Relaxed structures: ScInN2

A uniaxial stress strained ScInN2 along [100]. Positive strain is tensile. Indices refer to the conventional cell of the ordered crystal (Cm). On the cubic axes of the simpler crystal in which Sc and In aren't told apart, [100] is of the type <611>. The atoms and the rest of the lattice relaxed, so that the only stress is the imposed one.

ScInN2 (Cm), relaxed in PBEsol (VASP):
{"group": "Cm", "cell": {"a": 14.097, "b": 3.234, "c": 6.441, "beta": 103.21}, "sites": [["In", "2a", 0.1653, 0.5, 0.331], ["In", "2a", 0.167, 0.5, 0.8354], ["In", "2a", 0.3347, 0, 0.6667], ["N", "2a", 0.0006, 0.5, 0.7502], ["N", "2a", 0.1653, 0, 0.0841], ["N", "2a", 0.1668, 0, 0.5824], ["N", "2a", 0.3366, 0.5, 0.9282], ["N", "2a", 0.3375, 0.5, 0.4084], ["N", "2a", 0.4949, 0, 0.248], ["Sc", "2a", 0.3338, 0, 0.1673], ["Sc", "2a", 0.4984, 0.5, 0.4987], ["Sc", "2a", 0.4991, 0.5, 0.9997]]}

ScInN2 (Cm), -1.2% uniaxial strain along [100], relaxed in PBEsol (VASP):
{"group": "Cm", "cell": {"a": 13.928, "b": 3.245, "c": 6.462, "beta": 103.12}, "sites": [["In", "2a", 0.1653, 0.5, 0.3333], ["In", "2a", 0.3329, 0, 0.1643], ["In", "2a", 0.3347, 0, 0.6691], ["N", "2a", 0.0049, 0.5, 0.7517], ["N", "2a", 0.1628, 0, 0.5921], ["N", "2a", 0.1635, 0, 0.0713], ["N", "2a", 0.333, 0.5, 0.4173], ["N", "2a", 0.3348, 0.5, 0.9161], ["N", "2a", 0.4995, 0, 0.25], ["Sc", "2a", 0.0008, 0, 0.0005], ["Sc", "2a", 0.0013, 0, 0.5016], ["Sc", "2a", 0.1665, 0.5, 0.8327]]}

ScInN2 (Cm), -2.4% uniaxial strain along [100], relaxed in PBEsol (VASP):
{"group": "Cm", "cell": {"a": 13.759, "b": 3.258, "c": 6.485, "beta": 103.02}, "sites": [["In", "2a", 0.1654, 0.5, 0.3333], ["In", "2a", 0.3327, 0, 0.164], ["In", "2a", 0.3346, 0, 0.6692], ["N", "2a", 0.0046, 0.5, 0.7514], ["N", "2a", 0.1631, 0, 0.5926], ["N", "2a", 0.1636, 0, 0.0706], ["N", "2a", 0.3329, 0.5, 0.417], ["N", "2a", 0.335, 0.5, 0.9163], ["N", "2a", 0.4997, 0, 0.2503], ["Sc", "2a", 0.0007, 0, 0.0007], ["Sc", "2a", 0.0011, 0, 0.502], ["Sc", "2a", 0.1667, 0.5, 0.8326]]}

ScInN2 (Cm), -3.6% uniaxial strain along [100], relaxed in PBEsol (VASP):
{"group": "Cm", "cell": {"a": 13.589, "b": 3.271, "c": 6.509, "beta": 102.89}, "sites": [["In", "2a", 0.1654, 0.5, 0.3307], ["In", "2a", 0.1674, 0.5, 0.8363], ["In", "2a", 0.3346, 0, 0.6667], ["N", "2a", 0.0002, 0.5, 0.7494], ["N", "2a", 0.1649, 0, 0.0835], ["N", "2a", 0.1673, 0, 0.5833], ["N", "2a", 0.3363, 0.5, 0.93], ["N", "2a", 0.3367, 0.5, 0.4069], ["N", "2a", 0.4956, 0, 0.2489], ["Sc", "2a", 0.3331, 0, 0.1675], ["Sc", "2a", 0.4991, 0.5, 0.4976], ["Sc", "2a", 0.4994, 0.5, 0.9991]]}

ScInN2 (Cm), -3.6% uniaxial strain along [100], other dimensions held, relaxed in PBEsol (VASP):
{"group": "Cm", "cell": {"a": 13.589, "b": 3.234, "c": 6.429, "beta": 102.75}, "sites": [["In", "2a", 0.1652, 0.5, 0.3332], ["In", "2a", 0.3327, 0, 0.164], ["In", "2a", 0.3347, 0, 0.6691], ["N", "2a", 0.0046, 0.5, 0.7515], ["N", "2a", 0.1633, 0, 0.5924], ["N", "2a", 0.1637, 0, 0.0706], ["N", "2a", 0.3329, 0.5, 0.4169], ["N", "2a", 0.3349, 0.5, 0.9163], ["N", "2a", 0.4996, 0, 0.2505], ["Sc", "2a", 0.0006, 0, 0.0008], ["Sc", "2a", 0.0009, 0, 0.5021], ["Sc", "2a", 0.1669, 0.5, 0.8325]]}
